Relaxed structures: LaIr4B4

In LaIr4B4, one B atom in 16 was replaced by Al or P. All runs used one cell of 36 atoms, in which the atoms and the lattice relaxed.

LaIr4B4 (P42/n), relaxed in HSE06:
{"group": "P4_2/n", "origin": 2, "cell": {"a": 7.663, "c": 3.961}, "sites": [["B", "8g", 0.0311, 0.9085, 0.3555], ["Ir", "8g", 0.0924, 0.6393, 0.3561], ["La", "2a", 0.25, 0.25, 0.25]]}

Al substituting for B in LaIr4B4 (P42/n), 1 in 16, relaxed in r2SCAN:
36
Lattice="0.0071 0.0508 8.0403 7.7132 0.0165 4.0269 -0.0053 7.8104 4.0692" pbc="T T T"
B 2.181 1.257 2.425
B 1.745 2.671 3.569
Ir 1.317 4.732 3.647
La 0.01 0.104 4.045
La 0.025 7.71 4.132
Ir 3.04 1.286 4.439
B 5.131 1.664 4.442
Ir 0.856 2.695 5.543
B 6.514 2.156 5.638
B 1.277 5.563 5.642
La 3.816 3.895 6.041
B 2.146 1.281 6.432
Ir 5.06 0.899 6.457
B 5.486 6.642 6.537
Ir 2.607 6.978 6.516
B 1.529 2.686 7.606
Ir 6.437 3.118 7.604
Ir 1.177 4.828 7.664
B 5.832 5.146 7.713
Ir 2.96 1.322 8.444
B 5.044 1.754 8.435
B 2.594 6.189 8.52
Ir 4.65 6.646 8.536
B 6.431 2.27 9.549
Ir 6.883 5.252 9.538
Ir 0.837 2.743 9.682
B 1.267 5.734 9.692
La 3.855 3.953 9.979
Ir 5.006 0.924 10.431
B 5.554 6.658 10.494
Ir 2.66 7.029 10.55
Ir 6.714 2.734 11.57
Al 6.187 4.998 11.82
B 2.674 6.142 12.536
Ir 4.685 6.717 12.548
Ir 6.966 5.38 13.994

Al substituting for B in LaIr4B4 (P42/n), 1 in 16, relaxed in PBEsol:
36
Lattice="0.0062 0.0543 8.0338 7.6539 0.0186 4.0228 -0.0054 7.7502 4.0697" pbc="T T T"
B 2.166 1.25 2.426
B 1.726 2.649 3.561
Ir 1.297 4.704 3.641
La 0.01 0.102 4.047
La 0.026 7.641 4.142
Ir 3.008 1.266 4.441
B 5.097 1.64 4.438
Ir 0.858 2.703 5.53
B 6.462 2.151 5.624
B 1.268 5.508 5.638
La 3.787 3.869 6.041
B 2.132 1.278 6.43
Ir 5.01 0.903 6.452
B 5.433 6.592 6.542
Ir 2.597 6.92 6.515
B 1.504 2.659 7.594
Ir 6.405 3.092 7.588
Ir 1.166 4.794 7.661
B 5.783 5.109 7.707
Ir 2.928 1.301 8.44
B 5.006 1.744 8.428
B 2.574 6.154 8.519
Ir 4.625 6.619 8.54
B 6.382 2.269 9.534
Ir 6.822 5.186 9.535
Ir 0.837 2.749 9.672
B 1.262 5.683 9.679
La 3.818 3.927 9.961
Ir 4.955 0.937 10.424
B 5.515 6.607 10.496
Ir 2.653 6.974 10.548
Ir 6.687 2.702 11.554
Al 6.114 4.946 11.819
B 2.651 6.107 12.534
Ir 4.658 6.695 12.545
Ir 6.907 5.341 13.984

Al substituting for B in LaIr4B4 (P42/n), 1 in 16, relaxed in HSE06:
36
Lattice="0.0066 0.0502 8.0381 7.6631 0.0195 4.0253 -0.0022 7.7559 4.0679" pbc="T T T"
B 2.178 1.25 2.421
B 1.716 2.645 3.561
Ir 1.301 4.706 3.649
La 0.012 0.105 4.05
La 0.03 7.642 4.147
Ir 3.013 1.277 4.434
B 5.11 1.64 4.436
Ir 0.868 2.708 5.534
B 6.473 2.156 5.63
B 1.27 5.507 5.643
La 3.794 3.868 6.048
B 2.137 1.275 6.424
Ir 5.027 0.904 6.45
B 5.442 6.598 6.541
Ir 2.602 6.918 6.512
B 1.501 2.656 7.597
Ir 6.406 3.092 7.6
Ir 1.169 4.804 7.665
B 5.806 5.122 7.711
Ir 2.927 1.305 8.437
B 5.013 1.733 8.431
B 2.581 6.163 8.518
Ir 4.636 6.62 8.538
B 6.382 2.284 9.547
Ir 6.823 5.183 9.539
Ir 0.84 2.745 9.677
B 1.26 5.69 9.686
La 3.82 3.931 9.972
Ir 4.965 0.932 10.427
B 5.509 6.604 10.499
Ir 2.652 6.972 10.548
Ir 6.697 2.702 11.56
Al 6.139 4.95 11.823
B 2.661 6.11 12.528
Ir 4.67 6.682 12.549
Ir 6.916 5.338 13.988

P substituting for B in LaIr4B4 (P42/n), 1 in 16, relaxed in r2SCAN:
36
Lattice="0.0093 0.023 7.9448 7.7526 -0.0104 3.9814 -0.0174 7.8292 3.9947" pbc="T T T"
B 2.174 1.244 2.402
B 1.717 2.679 3.551
Ir 1.26 4.757 3.578
La 0.021 0.045 3.984
La 0.011 7.797 4.017
Ir 3.042 1.271 4.383
B 5.114 1.651 4.4
Ir 0.842 2.635 5.523
B 6.542 2.127 5.58
B 1.263 5.61 5.555
La 3.838 3.905 5.936
Ir 5.08 0.877 6.401
B 2.172 1.252 6.367
B 5.558 6.626 6.446
Ir 2.615 6.992 6.41
B 1.656 2.682 7.527
Ir 6.492 3.091 7.522
Ir 1.237 4.773 7.544
B 5.923 5.11 7.594
Ir 3.02 1.296 8.354
B 5.093 1.749 8.363
B 2.622 6.139 8.383
Ir 4.682 6.582 8.396
B 6.513 2.168 9.468
Ir 0.835 2.665 9.542
Ir 6.919 5.26 9.504
B 1.276 5.668 9.542
La 3.855 3.915 9.864
Ir 5.079 0.85 10.323
B 5.604 6.726 10.31
Ir 2.647 7.009 10.385
Ir 6.577 2.881 11.467
P 6.069 5.038 11.603
B 2.631 6.157 12.36
Ir 4.697 6.62 12.383
Ir 6.968 5.303 13.653

P substituting for B in LaIr4B4 (P42/n), 1 in 16, relaxed in PBEsol:
36
Lattice="0.0077 0.0299 7.9391 7.6893 -0.0102 3.9771 -0.0215 7.7676 3.9988" pbc="T T T"
B 2.158 1.237 2.402
B 1.702 2.658 3.542
Ir 1.233 4.727 3.577
La 0.021 0.049 3.979
La 0.007 7.728 4.021
Ir 3.009 1.249 4.382
B 5.082 1.628 4.397
Ir 0.844 2.641 5.512
B 6.487 2.115 5.567
B 1.25 5.556 5.554
La 3.806 3.877 5.936
Ir 5.022 0.883 6.397
B 2.155 1.249 6.364
Ir 2.601 6.93 6.415
B 5.503 6.574 6.455
B 1.626 2.661 7.516
Ir 6.456 3.062 7.508
Ir 1.202 4.747 7.544
B 5.868 5.072 7.592
Ir 2.983 1.278 8.35
B 5.047 1.742 8.357
B 2.596 6.1 8.387
Ir 4.649 6.553 8.404
B 6.46 2.156 9.451
Ir 0.833 2.675 9.534
Ir 6.848 5.198 9.503
B 1.265 5.622 9.536
La 3.823 3.89 9.861
Ir 5.02 0.863 10.317
B 5.557 6.672 10.323
Ir 2.636 6.952 10.388
Ir 6.554 2.848 11.448
P 5.997 4.988 11.605
B 2.604 6.123 12.362
Ir 4.664 6.602 12.384
Ir 6.901 5.261 13.651

P substituting for B in LaIr4B4 (P42/n), 1 in 16, relaxed in HSE06:
36
Lattice="0.0103 0.0304 7.9526 7.7016 -0.0238 3.9864 -0.0342 7.7722 4.0061" pbc="T T T"
B 2.172 1.233 2.403
B 1.69 2.652 3.554
Ir 1.22 4.73 3.588
La 0.022 0.058 3.983
La -0.004 7.736 4.03
Ir 3.013 1.251 4.382
B 5.088 1.624 4.403
Ir 0.848 2.62 5.533
B 6.489 2.119 5.58
B 1.249 5.545 5.561
La 3.804 3.872 5.95
Ir 5.028 0.879 6.406
B 2.173 1.243 6.373
Ir 2.598 6.921 6.423
B 5.492 6.573 6.467
B 1.621 2.657 7.535
Ir 6.462 3.049 7.525
Ir 1.182 4.753 7.556
B 5.877 5.063 7.614
Ir 2.986 1.279 8.359
B 5.057 1.723 8.373
B 2.587 6.103 8.397
Ir 4.647 6.536 8.414
B 6.457 2.166 9.473
Ir 6.844 5.205 9.533
Ir 0.835 2.656 9.558
B 1.264 5.61 9.556
La 3.824 3.885 9.881
Ir 5.027 0.857 10.335
B 5.538 6.67 10.334
Ir 2.636 6.94 10.406
Ir 6.558 2.849 11.466
P 6.036 4.995 11.633
B 2.599 6.127 12.38
Ir 4.673 6.572 12.403
Ir 6.901 5.274 13.682
